Trigonal Cs4RbCuSb2 from first principles

The starting structure is a calculated one from the Open Quantum Materials Database.

Method
PBEsol: plane-wave DFT (GPAW), gave the structure
HSE06: hybrid DFT (VASP), relaxed for itself
PET-OMat-S: machine-learned potential, relaxed for itself

Computing times, on virtual CPUs of a shared Intel Xeon server
Method | k-points | One run
PBEsol (GPAW) | 5×5×5 | 4 min on 4 CPUs
r2SCAN (GPAW) | 5×5×5 | 32 min on 8 CPUs
DD-RSH-CAM (VASP) | 3×3×3 | not given
HSE06 (VASP) | 3×3×3 | not given
PET-OMat-S | n/a | under 1 s on 1 CPU
One run is the wall time to compute the 8-atom cell from scratch, at fixed geometry with those k-points, plus any analysis of its bands, orbitals and charges, which differs between methods. One run of DD-RSH-CAM (VASP) leaves out the run for its permittivity. Semilocal runs correct the energies, forces and stresses of HSE06 (VASP) for a coarse k-mesh, and a single run's time leaves them out.

Spin-orbit coupling is left out of the properties listed below, though the crystal holds Sb. The HSE06 k-mesh is coarse, which can put its gap about 0.05 eV off.

Properties
Property | PBEsol | HSE06 | PET-OMat-S
Band gap (eV) | 0.69 | 1.18 | n/a
Formation energy (eV/atom) | −0.341 | −0.395 | −0.328
Volume per atom (Å³) | 42.08 | 44.98 | 45.51
Bulk modulus (GPa) | 14 | n/a | 12
Harmonic-mean electron mass (m_e) | 0.198 | n/a | n/a
Harmonic-mean hole mass (m_e) | 0.85 | n/a | n/a

In PBEsol the gap is indirect; the valence edge is mainly Sb p and Cu d; the conduction edge is mainly Sb s, Cs s and Cu d. The hybrid DD-RSH-CAM in the program VASP disagrees on the band gap, giving 1.62 eV. vdW-DF2 typically makes a semiconductor's gap 1.0 eV too narrow. VdW-DF2 in the program VASP disagrees on the band gap, giving 0.28 eV.

Stability
At 0 K, PBEsol finds no imaginary vibration at the zone centre, though PET-OMat-S finds a vibration that is very soft or unstable.

Structure
{"space_group": "R-3m (No. 166, hexagonal axes)", "abc_angstrom": [6.338, 6.338, 29.023], "angles": [90, 90, 120], "sites": [["Cu", "3b", 0, 0, 0.5], ["Rb", "3a", 0, 0, 0], ["Sb", "6c", 0, 0, 0.4145], ["Cs", "6c", 0, 0, 0.1406], ["Cs", "6c", 0, 0, 0.2844]]}